Orthorhombic CaPbTi2O5Te from first principles

CaPbTi2O5Te was modelled from Pb2Ti2O5S (Amm2; itself made from PbTiO3 by substitution) by replacing 50% of the Pb by Ca in an ordered pattern, then replacing S by Te.

How was it computed?
The geometry is from PBE (our DFT code, 420 eV cutoff) under symmetry constraints. Single-point runs followed with the hybrid HSEsol (VASP). Values from the machine-learned potential SevenNet-l3i5 follow a separate relaxation.

Computing times, on virtual CPUs of a shared Intel Xeon (Granite Rapids) server
Method | k-points | One run
PBE (our DFT code) | 7×4×4 | 61 s on 1 CPU
r2SCAN (our DFT code) | 7×4×4 | 53 s on 1 CPU
HSEsol (VASP) | 4×2×2 | not given
SevenNet-l3i5 | n/a | 1.3 s on 1 CPU
One run is the wall time to compute the 10-atom cell from scratch, at fixed geometry with those k-points, plus any analysis of its bands, orbitals and charges, which differs between methods.

A machine-learned potential finds that this structure, once disturbed, distorts and gains at least 25 meV per atom. Spin-orbit coupling is left out of the properties listed below, though the crystal holds Pb and Te.

Where are the atoms?
data_CaPbTi2O5Te
_symmetry_space_group_name_H-M 'Amm2'
_symmetry_Int_Tables_number 38
_cell_length_a 3.615
_cell_length_b 9.462
_cell_length_c 10.301
_cell_angle_alpha 90
_cell_angle_beta 90
_cell_angle_gamma 90
loop_
_atom_site_label
_atom_site_fract_x
_atom_site_fract_y
_atom_site_fract_z
O1 0 0.2122 0.2622
O2 0.5 0.1506 0.0315
O3 0.5 0 0.2664
Te1 0.5 0 0.6903
Ti1 0.5 0.1946 0.1963
Ca1 0 0 0.9536
Pb1 0 0 0.4194

What does the calculation predict?
Method | Band gap (eV) | Formation energy (eV/atom) | Volume per atom (Å³) | Highest TO phonon at Γ (cm⁻¹)
PBE | 0.09 | −2.309 | 17.62 | 793
HSEsol | 0.59 | n/a | n/a | n/a
SevenNet-l3i5 | n/a | −2.316 | 18.07 | 777

The PBE gap is so narrow that the bands may be crossed or inverted.

What is known of its stability?
At 0 K, PBE finds it unstable against strain.